Relaxed structures: KNbO3

A uniaxial stress strained KNbO3 along [001]. Positive strain is tensile. The atoms and the rest of the lattice relaxed, so that the only stress is the imposed one.

KNbO3 (Pm-3m), unstable to distortion according to a learned potential, relaxed in r2SCAN+D3(BJ)-ATM (our DFT code):
{"group": "Pm-3m", "cell": {"a": 3.989}, "sites": [["K", "1a", 0, 0, 0], ["Nb", "1b", 0.5, 0.5, 0.5], ["O", "3c", 0, 0.5, 0.5]]}

KNbO3 (Pm-3m), -1% uniaxial strain along [001], relaxed in HSE06 (VASP):
{"group": "P4/mmm", "cell": {"a": 3.987, "c": 3.94}, "sites": [["K", "1a", 0, 0, 0], ["Nb", "1d", 0.5, 0.5, 0.5], ["O", "1c", 0.5, 0.5, 0], ["O", "2e", 0, 0.5, 0.5]]}

KNbO3 (Pm-3m), -1% uniaxial strain along [001], relaxed in PBEsol (GPAW):
{"group": "P4/mmm", "cell": {"a": 3.986, "c": 3.94}, "sites": [["K", "1a", 0, 0, 0], ["Nb", "1d", 0.5, 0.5, 0.5], ["O", "1c", 0.5, 0.5, 0], ["O", "2e", 0, 0.5, 0.5]]}

KNbO3 (Pm-3m), -1% uniaxial strain along [001], relaxed in r2SCAN (VASP):
{"group": "P4/mmm", "cell": {"a": 4.003, "c": 3.957}, "sites": [["K", "1a", 0, 0, 0], ["Nb", "1d", 0.5, 0.5, 0.5], ["O", "1c", 0.5, 0.5, 0], ["O", "2e", 0, 0.5, 0.5]]}

KNbO3 (Pm-3m), -1% uniaxial strain along [001], relaxed in LDA (our DFT code):
{"group": "P4/mmm", "cell": {"a": 3.96, "c": 3.914}, "sites": [["K", "1a", 0, 0, 0], ["Nb", "1d", 0.5, 0.5, 0.5], ["O", "1c", 0.5, 0.5, 0], ["O", "2e", 0, 0.5, 0.5]]}

KNbO3 (Pm-3m), -1% uniaxial strain along [001], relaxed in r2SCAN+D3(BJ)-ATM (our DFT code):
{"group": "P4/mmm", "cell": {"a": 3.995, "c": 3.949}, "sites": [["K", "1a", 0, 0, 0], ["Nb", "1d", 0.5, 0.5, 0.5], ["O", "1c", 0.5, 0.5, 0], ["O", "2e", 0, 0.5, 0.5]]}

KNbO3 (Pm-3m), -0.5% uniaxial strain along [001], relaxed in HSE06 (VASP):
{"group": "P4/mmm", "cell": {"a": 3.983, "c": 3.96}, "sites": [["K", "1a", 0, 0, 0], ["Nb", "1d", 0.5, 0.5, 0.5], ["O", "1c", 0.5, 0.5, 0], ["O", "2e", 0, 0.5, 0.5]]}

KNbO3 (Pm-3m), -0.5% uniaxial strain along [001], relaxed in PBEsol (GPAW):
{"group": "P4/mmm", "cell": {"a": 3.983, "c": 3.96}, "sites": [["K", "1a", 0, 0, 0], ["Nb", "1d", 0.5, 0.5, 0.5], ["O", "1c", 0.5, 0.5, 0], ["O", "2e", 0, 0.5, 0.5]]}

KNbO3 (Pm-3m), -0.5% uniaxial strain along [001], relaxed in r2SCAN (VASP):
{"group": "P4/mmm", "cell": {"a": 4.0, "c": 3.977}, "sites": [["K", "1a", 0, 0, 0], ["Nb", "1d", 0.5, 0.5, 0.5], ["O", "1c", 0.5, 0.5, 0], ["O", "2e", 0, 0.5, 0.5]]}

KNbO3 (Pm-3m), -0.5% uniaxial strain along [001], relaxed in LDA (our DFT code):
{"group": "P4/mmm", "cell": {"a": 3.957, "c": 3.934}, "sites": [["K", "1a", 0, 0, 0], ["Nb", "1d", 0.5, 0.5, 0.5], ["O", "1c", 0.5, 0.5, 0], ["O", "2e", 0, 0.5, 0.5]]}

KNbO3 (Pm-3m), -0.5% uniaxial strain along [001], relaxed in r2SCAN+D3(BJ)-ATM (our DFT code):
{"group": "P4/mmm", "cell": {"a": 3.992, "c": 3.969}, "sites": [["K", "1a", 0, 0, 0], ["Nb", "1d", 0.5, 0.5, 0.5], ["O", "1c", 0.5, 0.5, 0], ["O", "2e", 0, 0.5, 0.5]]}

KNbO3 (Pm-3m), +0.5% uniaxial strain along [001], relaxed in HSE06 (VASP):
{"group": "P4/mmm", "cell": {"a": 3.977, "c": 4.0}, "sites": [["K", "1a", 0, 0, 0], ["Nb", "1d", 0.5, 0.5, 0.5], ["O", "1c", 0.5, 0.5, 0], ["O", "2e", 0, 0.5, 0.5]]}

KNbO3 (Pm-3m), +0.5% uniaxial strain along [001], relaxed in PBEsol (GPAW):
{"group": "P4/mmm", "cell": {"a": 3.977, "c": 3.999}, "sites": [["K", "1a", 0, 0, 0], ["Nb", "1d", 0.5, 0.5, 0.5], ["O", "1c", 0.5, 0.5, 0], ["O", "2e", 0, 0.5, 0.5]]}

KNbO3 (Pm-3m), +0.5% uniaxial strain along [001], relaxed in r2SCAN (VASP):
{"group": "P4/mmm", "cell": {"a": 3.994, "c": 4.017}, "sites": [["K", "1a", 0, 0, 0], ["Nb", "1d", 0.5, 0.5, 0.5], ["O", "1c", 0.5, 0.5, 0], ["O", "2e", 0, 0.5, 0.5]]}

KNbO3 (Pm-3m), +0.5% uniaxial strain along [001], relaxed in LDA (our DFT code):
{"group": "P4/mmm", "cell": {"a": 3.951, "c": 3.974}, "sites": [["K", "1a", 0, 0, 0], ["Nb", "1d", 0.5, 0.5, 0.5], ["O", "1c", 0.5, 0.5, 0], ["O", "2e", 0, 0.5, 0.5]]}

KNbO3 (Pm-3m), +0.5% uniaxial strain along [001], relaxed in r2SCAN+D3(BJ)-ATM (our DFT code):
{"group": "P4/mmm", "cell": {"a": 3.986, "c": 4.009}, "sites": [["K", "1a", 0, 0, 0], ["Nb", "1d", 0.5, 0.5, 0.5], ["O", "1c", 0.5, 0.5, 0], ["O", "2e", 0, 0.5, 0.5]]}

KNbO3 (Pm-3m), +1% uniaxial strain along [001], relaxed in HSE06 (VASP):
{"group": "P4/mmm", "cell": {"a": 3.974, "c": 4.02}, "sites": [["K", "1a", 0, 0, 0], ["Nb", "1d", 0.5, 0.5, 0.5], ["O", "1c", 0.5, 0.5, 0], ["O", "2e", 0, 0.5, 0.5]]}

KNbO3 (Pm-3m), +1% uniaxial strain along [001], relaxed in PBEsol (GPAW):
{"group": "P4/mmm", "cell": {"a": 3.974, "c": 4.019}, "sites": [["K", "1a", 0, 0, 0], ["Nb", "1d", 0.5, 0.5, 0.5], ["O", "1c", 0.5, 0.5, 0], ["O", "2e", 0, 0.5, 0.5]]}

KNbO3 (Pm-3m), +1% uniaxial strain along [001], relaxed in r2SCAN (VASP):
{"group": "P4/mmm", "cell": {"a": 3.99, "c": 4.037}, "sites": [["K", "1a", 0, 0, 0], ["Nb", "1d", 0.5, 0.5, 0.5], ["O", "1c", 0.5, 0.5, 0], ["O", "2e", 0, 0.5, 0.5]]}

KNbO3 (Pm-3m), +1% uniaxial strain along [001], relaxed in LDA (our DFT code):
{"group": "P4/mmm", "cell": {"a": 3.948, "c": 3.994}, "sites": [["K", "1a", 0, 0, 0], ["Nb", "1d", 0.5, 0.5, 0.5], ["O", "1c", 0.5, 0.5, 0], ["O", "2e", 0, 0.5, 0.5]]}

KNbO3 (Pm-3m), +1% uniaxial strain along [001], relaxed in r2SCAN+D3(BJ)-ATM (our DFT code):
{"group": "P4/mmm", "cell": {"a": 3.983, "c": 4.029}, "sites": [["K", "1a", 0, 0, 0], ["Nb", "1d", 0.5, 0.5, 0.5], ["O", "1c", 0.5, 0.5, 0], ["O", "2e", 0, 0.5, 0.5]]}

KNbO3 (Pm-3m), +1% uniaxial strain along [001], other dimensions held, relaxed in HSE06 (VASP):
{"group": "P4/mmm", "cell": {"a": 3.98, "c": 4.02}, "sites": [["K", "1a", 0, 0, 0], ["Nb", "1d", 0.5, 0.5, 0.5], ["O", "1c", 0.5, 0.5, 0], ["O", "2e", 0, 0.5, 0.5]]}

KNbO3 (Pm-3m), +1% uniaxial strain along [001], other dimensions held, relaxed in PBEsol (GPAW):
{"group": "P4/mmm", "cell": {"a": 3.98, "c": 4.019}, "sites": [["K", "1a", 0, 0, 0], ["Nb", "1d", 0.5, 0.5, 0.5], ["O", "1c", 0.5, 0.5, 0], ["O", "2e", 0, 0.5, 0.5]]}

KNbO3 (Pm-3m), +1% uniaxial strain along [001], other dimensions held, relaxed in r2SCAN (VASP):
{"group": "P4/mmm", "cell": {"a": 3.997, "c": 4.037}, "sites": [["K", "1a", 0, 0, 0], ["Nb", "1d", 0.5, 0.5, 0.5], ["O", "1c", 0.5, 0.5, 0], ["O", "2e", 0, 0.5, 0.5]]}

KNbO3 (Pm-3m), +1% uniaxial strain along [001], other dimensions held, relaxed in LDA (our DFT code):
{"group": "P4/mmm", "cell": {"a": 3.954, "c": 3.994}, "sites": [["K", "1a", 0, 0, 0], ["Nb", "1d", 0.5, 0.5, 0.5], ["O", "1c", 0.5, 0.5, 0], ["O", "2e", 0, 0.5, 0.5]]}

KNbO3 (Pm-3m), +1% uniaxial strain along [001], other dimensions held, relaxed in r2SCAN+D3(BJ)-ATM (our DFT code):
{"group": "P4/mmm", "cell": {"a": 3.989, "c": 4.029}, "sites": [["K", "1a", 0, 0, 0], ["Nb", "1d", 0.5, 0.5, 0.5], ["O", "1c", 0.5, 0.5, 0], ["O", "2e", 0, 0.5, 0.5]]}
